Trigonal CrFe2F9 from first principles

The starting structure is that of FeF3 (P321), with the Fe on one of its sites replaced by Cr.

Method
VASP relaxed the atoms and the lattice in PBE+U, with PBE PAW potentials (F, Cr_pv, Fe_pv), a 520 eV cutoff, Gaussian smearing of 0.05 eV, U = 3.7 eV on Cr d, U = 5.3 eV on Fe d and 5×5×2 k-points along the computed cell's own vectors. r2SCAN was run once at that geometry, with no U, from the same starting spins. Its potential for Cr has the 3p shell in the core. The spins are collinear and spin–orbit coupling is left out, so no moment has an orbital part. An atom's moment is the part within a sphere round it, so the atoms' moments needn't add up to the cell's. In a test, such moments on V to Ni lay typically 0.2 to 0.4 μB from measured ordered moments. In a test, a search of spin orders like the one below ended with antiparallel spins for three in four known antiferromagnets, and with parallel ones for seven in eight ferromagnets.

Computing times, on virtual CPUs of a shared server
Method | k-points | Work | Runs | Total CPU time
PBE+U (VASP) | 5×5×2 | 1 cell of 24 atoms, relaxed | 8 | 4.3 h
r2SCAN (VASP) | 5×5×2 | 1 cell of 24 atoms, fixed geometry | 1 | 83 min
A total includes any relaxation, mostly from another method's geometry, and further runs for band edges, spin states, other properties or references, whose cells and meshes can differ.

A machine-learned potential finds that the relaxed structure, once disturbed, distorts and gains about 8 meV per atom or more. The PBE+U formation energy is against the pure elements, each relaxed by the same method but with no U on Cr or Fe. It includes the fitted corrections of Wang et al. (2021) that the Materials Project uses: −0.462 eV for each F, −1.999 eV for each Cr and −2.256 eV for each Fe. In a test on known compounds, such values lay typically 0.05 eV per atom from measured enthalpies, and over 0.18 in one case of ten. It doesn't show whether the crystal is stable against other compounds.

Results
Net spin moment of the 24-atom cell: PBE+U gives 0.00 μB, r2SCAN gives 0.00 μB
Formation energy: PBE+U gives −2.794 eV/atom
Volume: PBE+U gives 14.73 Å³ per atom

In PBE+U the state given has antiparallel spins that cancel, and a gap at the computed k-points. Its spins started with sizes of 4 μB on Cr and 5 μB on Fe. The cell was doubled to hold this order. The crystal was first relaxed from a start with parallel spins, and two other patterns of signs were then tried at that geometry. The lower lay 46 meV per atom of Cr or Fe below the first state, so it was relaxed in its turn and is the one given. The first had parallel spins, with a net moment of 26.00 μB for this cell. An order that wasn't tried may lie lower. The relaxation kept the symmetry of the atoms and their starting spins. Any distortions of under 0.02 Å were then averaged out. The crystal started in the space group P321 and ended in P-3m1. That change may belong to this one state at 0 K, and need not be seen in a sample.

Structure
The crystal is trigonal (P-3m1). Its 24-atom cell in POSCAR format:
CrFe2F9
1.0
5.5029 0 0
-2.7515 4.7657 0
0 0 13.4767
F Cr Fe
18 2 4
Direct
0.6669 0.8334 0.4165
0.1666 0.8334 0.4165
0.1666 0.3331 0.4165
0.5 0.5 0.25
0.5 0 0.25
0 0.5 0.25
0.8334 0.6669 0.0835
0.3331 0.1666 0.0835
0.8334 0.1666 0.0835
0.6669 0.8334 0.9165
0.1666 0.8334 0.9165
0.1666 0.3331 0.9165
0.5 0.5 0.75
0.5 0 0.75
0 0.5 0.75
0.8334 0.6669 0.5835
0.3331 0.1666 0.5835
0.8334 0.1666 0.5835
0 0 0
0 0 0.5
0.6667 0.3333 0.1667
0.3333 0.6667 0.3333
0.6667 0.3333 0.6667
0.3333 0.6667 0.8333

Spin moments in μB, in the same order of atoms:
PBE+U: −0.07 −0.07 −0.07 0.00 0.00 0.00 0.07 0.07 0.07 0.07 0.07 0.07 0.00 0.00 0.00 −0.07 −0.07 −0.07 2.96 −2.96 4.43 −4.43 −4.43 4.43
r2SCAN: −0.10 −0.10 −0.10 0.00 0.00 0.00 0.10 0.10 0.10 0.10 0.10 0.10 0.00 0.00 0.00 −0.10 −0.10 −0.10 2.95 −2.95 4.27 −4.27 −4.27 4.27